Orthorhombic Au8Cu6InGa from first principles

This crystal was built from Au4Cu3In (I4/mmm) by replacing 50% of the In by Ga in an ordered pattern.

The geometry is from r2SCAN (VASP, 500 eV cutoff) under symmetry constraints. Values from PBEsol (VASP) and the machine-learned potential SevenNet-l3i5 follow a separate relaxation.

Computing times, on virtual CPUs of a shared Intel Xeon server
Method | k-points | One run
r2SCAN (VASP) | 6×6×6 | not given
r2SCAN (GPAW) | 6×6×6 | 7.6 min on 8 CPUs
PBEsol (VASP) | 6×6×6 | not given
TM (VASP) | 6×6×6 | not given
SevenNet-l3i5 | n/a | 1.1 s on 1 CPU
One run is the wall time to compute the 16-atom cell from scratch, at fixed geometry with those k-points, plus any analysis of its bands, orbitals and charges, which differs between methods.

The cell's proportions changed by 47% as it relaxed. The density of states is a broadened average over interpolated bands, and can be 20% or more from the value at the Fermi level itself. The k-mesh alone changes the proportions of a cell here by 1.0%, so axial ratios and single lattice constants are uncertain by about that much.

data_Au8Cu6InGa
_symmetry_space_group_name_H-M 'Cmmm'
_symmetry_Int_Tables_number 65
_cell_length_a 6.979
_cell_length_b 12.227
_cell_length_c 5.767
_cell_angle_alpha 90
_cell_angle_beta 90
_cell_angle_gamma 90
loop_
_atom_site_label
_atom_site_fract_x
_atom_site_fract_y
_atom_site_fract_z
Cu1 0 0 0
Cu2 0 0.5 0.5
Cu3 0 0.232 0
Cu4 0 0.238 0.5
Ga1 0 0.5 0
In1 0 0 0.5
Au1 0.2696 0.1301 0.2476

At 0 K, SevenNet-l3i5 finds a vibration that is very soft or unstable.

Property | r2SCAN | PBEsol | SevenNet-l3i5
Formation energy (eV/atom) | −0.085 | −0.091 | −0.081
Volume per atom (Å³) | 15.38 | 15.02 | 15.88
Bulk modulus (GPa) | n/a | n/a | 124
Density of states within 0.4 eV of E_F (states/eV per atom) | 0.29 | 0.30 | n/a

It has no band gap in r2SCAN.